MgSnBi2 (Pmmn)

MgSnBi2 was derived from HgSnBi2 (Pmmn) by replacing Hg by Mg.

Method
The geometry is from r2SCAN (VASP, 450 eV cutoff) under symmetry constraints. Values from PBEsol (VASP) and the machine-learned potential MACE-MPA-0 follow a separate relaxation.

Computing times, on virtual CPUs of a shared Intel Xeon server
Method | k-points | One run
r2SCAN (VASP) | 12×7×4 | 4.2 min on 8 CPUs
PBEsol (VASP) | 12×7×4 | 5.5 min on 1 CPU
HSE06 (VASP) | 10×6×4 | 61 min on 16 CPUs
MACE-MPA-0 | n/a | under 1 s on 1 CPU
One run is the wall time to compute the 8-atom cell from scratch, at fixed geometry with those k-points, plus any analysis of its bands, orbitals and charges, which differs between methods. HSE06 (VASP) takes its exact exchange from every second k-point along each axis.

The density of states is a broadened average over interpolated bands, and can be 20% or more from the value at the Fermi level itself.

Structure
The crystal is orthorhombic (Pmmn). Its primitive cell in POSCAR format:
MgSnBi2
1.0
3.468 0 0
0 6.1878 0
0 0 10.8377
Sn Mg Bi
2 2 4
Direct
0 0 0.621
0.5 0.5 0.379
0 0 0.1172
0.5 0.5 0.8828
0 0.5 0.1227
0.5 0 0.8773
0 0.5 0.6374
0.5 0 0.3626

Properties
Property | r2SCAN | PBEsol | MACE-MPA-0
Formation energy (eV/atom) | 0.011 | −0.057 | −0.028
Volume per atom (Å³) | 29.07 | 28.32 | 29.46
Density of states at E_F (states/eV per atom) | 0.34 | 0.39 | n/a

It has no band gap in r2SCAN. It has none in HSE06 either.

Stability
At 0 K, MACE-MPA-0 finds a vibration that is very soft or unstable.